Relaxed structures: InGaAsSb

Biaxial strain was applied to InGaAsSb in the (0001) plane. Positive strain is tensile. Indices refer to the conventional cell of the ordered crystal (P3m1). The atoms and the rest of the lattice relaxed, so that the only stress is the imposed one.

InGaAsSb (P3m1), -1.2% biaxial strain in the (0001) plane, relaxed in PBE (VASP):
{"group": "P3m1", "cell": {"a": 4.319, "c": 7.305}, "sites": [["As", "1c", "2/3", "1/3", 0.3868], ["Ga", "1a", 0, 0, 0.4867], ["In", "1c", "2/3", "1/3", 0.0206], ["Sb", "1a", 0, 0, 0.8558]]}

InGaAsSb (P3m1), -2.4% biaxial strain in the (0001) plane, relaxed in PBE (VASP):
{"group": "P3m1", "cell": {"a": 4.266, "c": 7.35}, "sites": [["As", "1c", "2/3", "1/3", 0.386], ["Ga", "1a", 0, 0, 0.4873], ["In", "1c", "2/3", "1/3", 0.0226], ["Sb", "1a", 0, 0, 0.8538]]}

InGaAsSb (P3m1), -3.6% biaxial strain in the (0001) plane, relaxed in PBE (VASP):
{"group": "P3m1", "cell": {"a": 4.214, "c": 7.403}, "sites": [["As", "1c", "2/3", "1/3", 0.3852], ["Ga", "1a", 0, 0, 0.488], ["In", "1c", "2/3", "1/3", 0.025], ["Sb", "1a", 0, 0, 0.8516]]}

InGaAsSb (P3m1), -3.6% biaxial strain in the (0001) plane, other dimensions held, relaxed in PBE (VASP):
{"group": "P3m1", "cell": {"a": 4.214, "c": 7.264}, "sites": [["As", "1c", "2/3", "1/3", 0.3867], ["Ga", "1a", 0, 0, 0.4868], ["In", "1c", "2/3", "1/3", 0.0239], ["Sb", "1a", 0, 0, 0.8524]]}
